Relaxed structures: Sn4S5Se3

Biaxial strain was applied to Sn4S5Se3 in the (100) plane. Positive strain is tensile. The atoms and the rest of the lattice relaxed, so that the only stress is the imposed one.

Sn4S5Se3 (Cm), relaxed in PBEsol (VASP):
{"group": "Cm", "cell": {"a": 12.764, "b": 7.551, "c": 7.375, "beta": 124.63}, "sites": [["S", "2a", 0.1219, 0.5, 0.8653], ["S", "4b", 0.3716, 0.2391, 0.873], ["S", "4b", 0.38, 0.2396, 0.3817], ["Se", "2a", 0.1193, 0, 0.8823], ["Se", "2a", 0.1197, 0, 0.3621], ["Se", "2a", 0.1331, 0.5, 0.3726], ["Sn", "2a", 0.3761, 0, 0.6262], ["Sn", "2a", 0.3762, 0, 0.1278], ["Sn", "4b", 0.1253, 0.2516, 0.6271]]}

Sn4S5Se3 (Cm), -1.5% biaxial strain in the (100) plane, relaxed in PBEsol (VASP):
{"group": "Cm", "cell": {"a": 12.814, "b": 7.438, "c": 7.264, "beta": 123.87}, "sites": [["S", "2a", 0.1197, 0.5, 0.8676], ["S", "4b", 0.3694, 0.2437, 0.8708], ["S", "4b", 0.3821, 0.2443, 0.3837], ["Se", "2a", 0.1218, 0, 0.8898], ["Se", "2a", 0.122, 0, 0.3598], ["Se", "2a", 0.1308, 0.5, 0.3654], ["Sn", "2a", 0.3758, 0, 0.626], ["Sn", "2a", 0.3764, 0, 0.1279], ["Sn", "4b", 0.1252, 0.2515, 0.6273]]}

Sn4S5Se3 (Cm), -3% biaxial strain in the (100) plane, relaxed in PBEsol (VASP):
{"group": "Cm", "cell": {"a": 12.859, "b": 7.325, "c": 7.153, "beta": 123.13}, "sites": [["S", "2a", 0.1175, 0.5, 0.8701], ["S", "4b", 0.3674, 0.2485, 0.8686], ["S", "4b", 0.3841, 0.249, 0.3856], ["Se", "2a", 0.124, 0, 0.3574], ["Se", "2a", 0.1243, 0, 0.8972], ["Se", "2a", 0.1286, 0.5, 0.3582], ["Sn", "2a", 0.3755, 0, 0.6256], ["Sn", "2a", 0.3766, 0, 0.128], ["Sn", "4b", 0.1252, 0.2516, 0.6276]]}

Sn4S5Se3 (Cm), -4.5% biaxial strain in the (100) plane, relaxed in PBEsol (VASP):
{"group": "Cm", "cell": {"a": 12.905, "b": 7.212, "c": 7.043, "beta": 122.42}, "sites": [["S", "2a", 0.1151, 0.5, 0.8732], ["S", "4b", 0.3656, 0.2534, 0.8667], ["S", "4b", 0.3859, 0.2539, 0.3871], ["Se", "2a", 0.126, 0, 0.3544], ["Se", "2a", 0.1266, 0, 0.9046], ["Se", "2a", 0.1267, 0.5, 0.3513], ["Sn", "2a", 0.3752, 0, 0.6251], ["Sn", "2a", 0.377, 0, 0.1281], ["Sn", "4b", 0.1252, 0.2517, 0.6279]]}

Sn4S5Se3 (Cm), -4.5% biaxial strain in the (100) plane, other dimensions held, relaxed in PBEsol (VASP):
{"group": "Cm", "cell": {"a": 12.582, "b": 7.212, "c": 7.043, "beta": 123.4}, "sites": [["S", "2a", 0.1207, 0.5, 0.8782], ["S", "4b", 0.3708, 0.2532, 0.8722], ["S", "4b", 0.3808, 0.2537, 0.3822], ["Se", "2a", 0.1202, 0, 0.3488], ["Se", "2a", 0.1208, 0, 0.8979], ["Se", "2a", 0.1322, 0.5, 0.357], ["Sn", "2a", 0.3753, 0, 0.6256], ["Sn", "2a", 0.3768, 0, 0.1283], ["Sn", "4b", 0.1254, 0.2517, 0.6277]]}
